Crystal record: MgHgZn3S5 (Imm2)

This crystal was modelled from MgCdZn3Se5 (Imm2; itself made from CdZn4Se5 by substitution) by replacing Cd by Hg, then replacing Se by S.

Method
Structure relaxed by HSE06 in the program VASP. Relaxed separately: r2SCAN (VASP) and the machine-learned potential PET-MAD-S 1.6.

Computing times, on virtual CPUs of a shared Intel Xeon server
Method | k-points | One run
HSE06 (VASP) | 3×3×3 | 8.2 min on 12 CPUs
r2SCAN (VASP) | 7×7×7 | 4.1 min on 8 CPUs
rSCAN (VASP) | 7×7×7 | 15 min on 4 CPUs
v2-sregTM (VASP) | 7×7×7 | 8.2 min on 4 CPUs
PET-MAD-S 1.6 | n/a | under 1 s on 1 CPU
One run is the wall time to compute the 10-atom cell from scratch, at fixed geometry with those k-points, plus any analysis of its bands, orbitals and charges, which differs between methods. Semilocal runs correct the energies, forces and stresses of HSE06 (VASP) for a coarse k-mesh, and a single run's time leaves them out.

Spin-orbit coupling is left out of the properties listed below, though the crystal holds Hg. The formation energy's elemental references include the S8 molecule. The HSE06 k-mesh is coarse, which can put its gap about 0.1 eV off.

Structure
The crystal is orthorhombic (Imm2). Its primitive cell in fractional coordinates:
a, b, c = 3.924, 3.925, 14.297 Å; α, β, γ = 97.89°, 82.11°, 90°
Mg 0.7021 0.2979 0.5959
Zn 0.8948 0.1052 0.2104
Zn 0.3007 0.6993 0.3985
Zn 0.1034 0.8966 0.7932
S 0.7535 0.7465 0.4929
S 0.1506 0.3494 0.6989
S 0.5568 0.9432 0.8864
S 0.9413 0.5587 0.1174
S 0.3478 0.1522 0.3045
Hg 0.4991 0.5009 0.0019

Properties
Property | HSE06 | r2SCAN | PET-MAD-S 1.6
Band gap (eV) | 2.46 | 1.82 | n/a
Formation energy (eV/atom) | −0.906 | −0.944 | −0.979
Volume per atom (Å³) | 21.60 | 21.34 | 21.38
Bulk modulus (GPa) | n/a | n/a | 67
Harmonic-mean electron mass (m_e) | n/a | 0.211 | n/a
Harmonic-mean hole mass (m_e) | n/a | 0.52 | n/a

In HSE06 the gap is direct; the valence edge is mainly S p; the conduction edge is mainly S s, Zn s and Hg s. The hybrid RS-DDH in the program VASP has no result, as it needs a permittivity, and no sound one was reached.

Stability
At 0 K, PET-MAD-S 1.6 finds no imaginary vibration in a supercell of 40 atoms.